Orthorhombic GaBAsSb from first principles

GaBAsSb was derived from GaAlAsSb (Pmm2; itself made from GaAs by substitution) by replacing Al by B.

Method
The geometry is from PBE (VASP, 520 eV cutoff) under symmetry constraints. Values from the machine-learned potential PET-OMat-S follow a separate relaxation.

Computing times, on virtual CPUs of a shared server
Method | k-points | One run
PBE (VASP) | 8×8×6 | not given
rSCAN (GPAW) | 8×8×6 | 92 s on 4 CPUs
PET-OMat-S | n/a | under 1 s on 1 CPU
One run is the wall time to compute the 4-atom cell from scratch, at fixed geometry with those k-points, plus any analysis of its bands, orbitals and charges, which differs between methods.

The density of states is a broadened average over interpolated bands, and can be 20% or more from the value at the Fermi level itself. The orbitals' densities at the program's own Fermi level add up to more than the PBE density of states. Two such values in three are over 10% too low, and some by half.

Properties
Property | Method and value
Formation energy (eV/atom) | PBE gives 0.176, PET-OMat-S gives 0.178
Volume per atom (Å³) | PBE gives 21.08, PET-OMat-S gives 21.12
Bulk modulus (GPa) | PBE gives 73, PET-OMat-S gives 73
Density of states at E_F (states/eV per atom) | PBE gives 0.06
Shear modulus (GPa) | PBE gives 49, PET-OMat-S gives 39
Highest phonon at Γ (cm⁻¹) | PBE gives 546, PET-OMat-S gives 534

It has no band gap in PBE.

Stability
At 0 K, PBE finds no imaginary vibration at the zone centre. In PBE it is unstable against its elements.

Structure
data_GaBAsSb
_symmetry_space_group_name_H-M 'Pmm2'
_symmetry_Int_Tables_number 25
_cell_length_a 3.833
_cell_length_b 3.886
_cell_length_c 5.662
_cell_angle_alpha 90
_cell_angle_beta 90
_cell_angle_gamma 90
loop_
_atom_site_label
_atom_site_fract_x
_atom_site_fract_y
_atom_site_fract_z
B1 0 0 0.9852
Ga1 0.5 0.5 0.5201
As1 0.5 0 0.7835
Sb1 0 0.5 0.2112